Orthorhombic Ca8BiAs3O2 from first principles

This crystal was modelled from Ca4Bi2O (I4/mmm) by replacing 75% of the Bi by As in an ordered pattern.

Method
Structure relaxed by r2SCAN in the program VASP. Also run on that structure: the hybrid HSE06 (VASP). Relaxed separately: PBEsol (VASP).

Computing times, on virtual CPUs of a shared Intel Xeon server
Method | k-points | One run
r2SCAN (VASP) | 4×4×4 | 2.8 min on 6 CPUs
PBEsol (VASP) | 4×4×4 | 4.2 min on 2 CPUs
SCAN (VASP) | 4×4×4 | 33 min on 1 CPU
HSE06 (VASP) | 2×2×2 | 4.8 min on 16 CPUs
One run is the wall time to compute the 14-atom cell from scratch, at fixed geometry with those k-points, plus any analysis of its bands, orbitals and charges, which differs between methods.

Spin-orbit coupling is left out of the properties listed below, though the crystal holds Bi.

Properties
Property | r2SCAN | HSE06 | PBEsol
Band gap (eV) | 1.54 | 1.89 | 1.07
Formation energy (eV/atom) | −1.892 | n/a | −1.706
Volume per atom (Å³) | 23.81 | n/a | 23.20
Harmonic-mean electron mass (m_e) | 0.285 | n/a | 0.243
Harmonic-mean hole mass (m_e) | 0.33 | n/a | 0.28

In r2SCAN the gap is indirect; the valence edge is mainly As p and Bi p; the conduction edge is mainly Ca d.

Stability
At 0 K, the machine-learned potential SevenNet-l3i5+D3(BJ) finds no imaginary vibration in a supercell of 56 atoms. Its r2SCAN energy of mixing from Ca4Bi2O and Ca4As2O in the I4/mmm structure is +12 meV/atom.

Structure
data_Ca8BiAs3O2
_symmetry_space_group_name_H-M 'Amm2'
_symmetry_Int_Tables_number 38
_cell_length_a 6.491
_cell_length_b 6.49
_cell_length_c 15.826
_cell_angle_alpha 90
_cell_angle_beta 90
_cell_angle_gamma 90
loop_
_atom_site_label
_atom_site_fract_x
_atom_site_fract_y
_atom_site_fract_z
O1 0 0 0.0095
O2 0.5 0 0.5119
Ca1 0.2539 0.2478 0.0028
Ca2 0 0 0.8223
Ca3 0.5 0 0.3218
Ca4 0.5 0 0.6699
Ca5 0 0 0.1606
As1 0 0 0.635
As2 0.5 0 0.1358
As3 0.5 0 0.8644
Bi1 0 0 0.3577